Computed properties of Mn3Ru3In2C2 (Pmmm)

Mn3Ru3In2C2 was built from Mn3Ru3In2C2 (P-4m2; itself made from Mn3GaC by substitution) by rearranging the Mn and Ru atoms into a pattern of space group Pmmm.

The geometry is from PBEsol (Quantum ESPRESSO, 50 Ry cutoff) under symmetry constraints. Values from the machine-learned potential MACE-MPA-0 follow a separate relaxation.

Computing times, on virtual CPUs of a shared server
Method | k-points | One run
PBEsol (Quantum ESPRESSO) | 8×8×4 | 5.1 min on 16 CPUs
MACE-MPA-0 | n/a | under 1 s on 1 CPU
One run is the wall time to compute the 10-atom cell from scratch, at fixed geometry with those k-points, plus any analysis of its bands, orbitals and charges, which differs between methods.

The density of states is a broadened average over interpolated bands, and can be 20% or more from the value at the Fermi level itself. The formation energy's elemental references include diamond-cubic C and antiferromagnetic fcc Mn. Bulk Mn3Ru3In2C2 (Pmmm order) was computed with parallel spins. At its relaxed geometry under PBEsol, one antiparallel start ends about 55 meV per magnetic atom lower, so the moment, gap and stability given are not the ground state's.

Property | Method and value
Formation energy (eV/atom) | PBEsol gives −0.008, MACE-MPA-0 gives −0.007
Spin moment per atom (μB) | PBEsol gives 0.74
Volume per atom (Å³) | PBEsol gives 12.68, MACE-MPA-0 gives 13.33
Bulk modulus (GPa) | MACE-MPA-0 gives 185
Density of states at E_F (states/eV per atom) | PBEsol gives 0.68

It has no band gap in PBEsol, and the states at the Fermi level are mainly Mn d and Ru d.

At 0 K, MACE-MPA-0 finds no imaginary vibration in a supercell of 40 atoms.

data_Mn3Ru3In2C2
_symmetry_space_group_name_H-M 'Pmmm'
_symmetry_Int_Tables_number 47
_cell_length_a 3.886
_cell_length_b 4.022
_cell_length_c 8.116
_cell_angle_alpha 90
_cell_angle_beta 90
_cell_angle_gamma 90
loop_
_atom_site_label
_atom_site_fract_x
_atom_site_fract_y
_atom_site_fract_z
C1 0.5 0.5 0
C2 0.5 0.5 0.5
Ru1 0.5 0.5 0.2461
Mn1 0.5 0 0
Mn2 0 0.5 0.5
Mn3 0 0.5 0
Ru2 0.5 0 0.5
In1 0 0 0.2517